Relaxed structures: HfTaSn2S8

Biaxial strain was applied to a sheet of HfTaSn2S8 in its plane. Positive strain is tensile. Only the atoms relaxed in the strained cells.

A sheet of HfTaSn2S8, relaxed in PBEsol (VASP):
12
Lattice="3.5465 0 0 0 12.8042 0 0 0 15.9813" pbc="T T F"
S 0 4.327 6.481
S 1.773 7.452 6.53
S 1.773 0.979 6.565
S 0 10.793 6.606
Sn 1.773 3.249 7.948
Ta 0 0 7.991
Hf 0 6.402 7.991
Sn 1.773 9.555 8.033
S 0 2.011 9.375
S 1.773 11.826 9.417
S 1.773 5.352 9.451
S 0 8.478 9.501

A sheet of HfTaSn2S8, -1.5% biaxial strain in its plane, relaxed in PBEsol (VASP):
12
Lattice="3.4933 0 0 0 12.6123 0 0 0 15.9813" pbc="T T F"
S 1.747 0.971 6.541
S 0 4.261 6.456
S 1.747 7.343 6.508
S 0 10.623 6.582
Sn 1.747 3.199 7.946
Ta 0 0 7.991
Hf 0 6.306 7.991
Sn 1.747 9.413 8.036
S 0 1.989 9.399
S 1.747 11.641 9.44
S 1.747 5.269 9.474
S 0 8.351 9.525

A sheet of HfTaSn2S8, -0.75% biaxial strain in its plane, relaxed in PBEsol (VASP):
12
Lattice="3.5199 0 0 0 12.7083 0 0 0 15.9813" pbc="T T F"
S 0 4.294 6.468
S 1.76 7.398 6.519
S 1.76 0.975 6.553
S 0 10.708 6.595
Sn 1.76 3.224 7.946
Ta 0 0 7.991
Hf 0 6.354 7.991
Sn 1.76 9.484 8.035
S 0 2.001 9.387
S 1.76 11.734 9.429
S 1.76 5.31 9.462
S 0 8.414 9.514

A sheet of HfTaSn2S8, +0.75% biaxial strain in its plane, relaxed in PBEsol (VASP):
12
Lattice="3.5731 0 0 0 12.9004 0 0 0 15.9813" pbc="T T F"
S 0 4.36 6.491
S 1.787 7.507 6.542
S 1.787 0.981 6.575
S 0 10.879 6.619
Sn 1.787 3.274 7.947
Ta 0 0 7.991
Hf 0 6.45 7.991
Sn 1.787 9.626 8.034
S 0 2.022 9.362
S 1.787 5.393 9.439
S 1.787 11.92 9.406
S 0 8.54 9.49

A sheet of HfTaSn2S8, +1.5% biaxial strain in its plane, relaxed in PBEsol (VASP):
12
Lattice="3.5997 0 0 0 12.9964 0 0 0 15.9813" pbc="T T F"
S 0 4.392 6.504
S 1.8 0.983 6.587
S 1.8 7.561 6.554
S 0 10.965 6.631
Sn 1.8 3.299 7.95
Ta 0 0 7.991
Hf 0 6.498 7.991
Sn 1.8 9.698 8.032
S 0 2.032 9.351
S 1.8 5.435 9.428
S 1.8 12.014 9.395
S 0 8.604 9.477
